Ca2PbHfO6 (I4/m)

This crystal was built from Sr2ZrTiO6 (P4/mmm; itself made from SrTiO3 by substitution) by replacing Zr by Pb, then relaxing it anew from a structure of space group I4/m, then replacing Sr by Ca, then replacing Ti by Hf.

We optimised the atoms and lattice with plane-wave PBEsol in VASP, keeping the symmetry. We then ran r2SCAN (GPAW) on the result. For comparison we relaxed it with the machine-learned potential PET-OMat-S.

Computing times, on virtual CPUs of a shared server
Method | k-points | One run
PBEsol (VASP) | 6×6×6 | not given
r2SCAN (GPAW) | 6×6×6 | 24 min on 8 CPUs
PET-OMat-S | n/a | under 1 s on 1 CPU
One run is the wall time to compute the 10-atom cell from scratch, at fixed geometry with those k-points, plus any analysis of its bands, orbitals and charges, which differs between methods.

A machine-learned potential finds that this structure, once disturbed, distorts and gains at least 88 meV per atom. Spin-orbit coupling is left out of the properties listed below, though the crystal holds Pb.

data_Ca2PbHfO6
_symmetry_space_group_name_H-M 'I4/m'
_symmetry_Int_Tables_number 87
_cell_length_a 5.682
_cell_length_b 5.682
_cell_length_c 8.258
_cell_angle_alpha 90
_cell_angle_beta 90
_cell_angle_gamma 90
loop_
_atom_site_label
_atom_site_fract_x
_atom_site_fract_y
_atom_site_fract_z
O1 0 0 0.2448
O2 0.3234 0.1639 0
Hf1 0 0 0
Ca1 0 0.5 0.25
Pb1 0 0 0.5

Ca has 8 O at 2.48 to 2.84 Å; Hf has 6 O at 2.02 to 2.06 Å; Pb has 6 O at 2.11 to 2.16 Å.

Band gap (eV): PBEsol gives 2.28, r2SCAN gives 2.85
Formation energy (eV/atom): PBEsol gives −2.591
Volume per atom (Å³): PBEsol gives 13.33, PET-OMat-S gives 13.81
Harmonic-mean electron mass (m_e): PBEsol gives 0.414

In PBEsol the gap is direct; the valence edge is mainly O p; the conduction edge is mainly Pb s, O p and Hf d.

At 0 K, PET-OMat-S finds it unstable, with imaginary vibration at the zone centre (down to 180i cm⁻¹).